Relaxed structures: TiNi2Al

In TiNi2Al, every Al atom was replaced by B, Zr or Pt. Each began in the structure of TiNi2Al, and the atoms and the lattice relaxed within its symmetry.

TiNi2Al (Fm-3m), relaxed in RPBE (SIESTA):
{"group": "Fm-3m", "cell": {"a": 5.928}, "sites": [["Al", "4a", 0, 0, 0], ["Ni", "8c", 0.25, 0.25, 0.25], ["Ti", "4b", 0, 0, 0.5]]}

TiNi2B (Fm-3m), unstable to distortion according to a learned potential, relaxed in LDA (VASP):
{"group": "Fm-3m", "cell": {"a": 5.427}, "sites": [["B", "4a", 0, 0, 0], ["Ni", "8c", 0.25, 0.25, 0.25], ["Ti", "4b", 0, 0, 0.5]]}

TiNi2B (Fm-3m), unstable to distortion according to a learned potential, relaxed in r2SCAN (our DFT code):
{"group": "Fm-3m", "cell": {"a": 5.493}, "sites": [["B", "4a", 0, 0, 0], ["Ni", "8c", 0.25, 0.25, 0.25], ["Ti", "4b", 0, 0, 0.5]]}

TiNi2B (Fm-3m), unstable to distortion according to a learned potential, relaxed in RPBE (SIESTA):
{"group": "Fm-3m", "cell": {"a": 5.59}, "sites": [["B", "4a", 0, 0, 0], ["Ni", "8c", 0.25, 0.25, 0.25], ["Ti", "4b", 0, 0, 0.5]]}

TiNi2Zr (Fm-3m), unstable to distortion according to a learned potential, relaxed in LDA (VASP):
{"group": "Fm-3m", "cell": {"a": 6.091}, "sites": [["Ni", "8c", 0.25, 0.25, 0.25], ["Ti", "4b", 0, 0, 0.5], ["Zr", "4a", 0, 0, 0]]}

TiNi2Zr (Fm-3m), unstable to distortion according to a learned potential, relaxed in r2SCAN (our DFT code):
{"group": "Fm-3m", "cell": {"a": 6.195}, "sites": [["Ni", "8c", 0.25, 0.25, 0.25], ["Ti", "4b", 0, 0, 0.5], ["Zr", "4a", 0, 0, 0]]}

TiNi2Zr (Fm-3m), unstable to distortion according to a learned potential, relaxed in RPBE (SIESTA):
{"group": "Fm-3m", "cell": {"a": 6.253}, "sites": [["Ni", "8c", 0.25, 0.25, 0.25], ["Ti", "4b", 0, 0, 0.5], ["Zr", "4a", 0, 0, 0]]}

TiNi2Pt (Fm-3m), unstable to distortion according to a learned potential, relaxed in LDA (VASP):
{"group": "Fm-3m", "cell": {"a": 5.826}, "sites": [["Ni", "8c", 0.25, 0.25, 0.25], ["Pt", "4a", 0, 0, 0], ["Ti", "4b", 0, 0, 0.5]]}

TiNi2Pt (Fm-3m), unstable to distortion according to a learned potential, relaxed in r2SCAN (our DFT code):
{"group": "Fm-3m", "cell": {"a": 5.899}, "sites": [["Ni", "8c", 0.25, 0.25, 0.25], ["Pt", "4a", 0, 0, 0], ["Ti", "4b", 0, 0, 0.5]]}

TiNi2Pt (Fm-3m), unstable to distortion according to a learned potential, relaxed in RPBE (SIESTA):
{"group": "Fm-3m", "cell": {"a": 5.994}, "sites": [["Ni", "8c", 0.25, 0.25, 0.25], ["Pt", "4a", 0, 0, 0], ["Ti", "4b", 0, 0, 0.5]]}

TiNi2Zr (Fm-3m), held on the lattice of TiNi2Al, spin-polarized, relaxed in PBEsol (our DFT code):
{"group": "Fm-3m", "cell": {"a": 5.828}, "sites": [["Ni", "8c", 0.25, 0.25, 0.25], ["Ti", "4b", 0, 0, 0.5], ["Zr", "4a", 0, 0, 0]]}

TiNi2Zr (Fm-3m), held on the lattice of TiNi2Al, spin-polarized, relaxed in LDA (VASP):
{"group": "Fm-3m", "cell": {"a": 5.774}, "sites": [["Ni", "8c", 0.25, 0.25, 0.25], ["Ti", "4b", 0, 0, 0.5], ["Zr", "4a", 0, 0, 0]]}

TiNi2Zr (Fm-3m), held on the lattice of TiNi2Al, spin-polarized, relaxed in r2SCAN (our DFT code):
{"group": "Fm-3m", "cell": {"a": 5.847}, "sites": [["Ni", "8c", 0.25, 0.25, 0.25], ["Ti", "4b", 0, 0, 0.5], ["Zr", "4a", 0, 0, 0]]}

TiNi2Zr (Fm-3m), held on the lattice of TiNi2Al, spin-polarized, relaxed in RPBE (SIESTA):
{"group": "Fm-3m", "cell": {"a": 5.929}, "sites": [["Ni", "8c", 0.25, 0.25, 0.25], ["Ti", "4b", 0, 0, 0.5], ["Zr", "4a", 0, 0, 0]]}
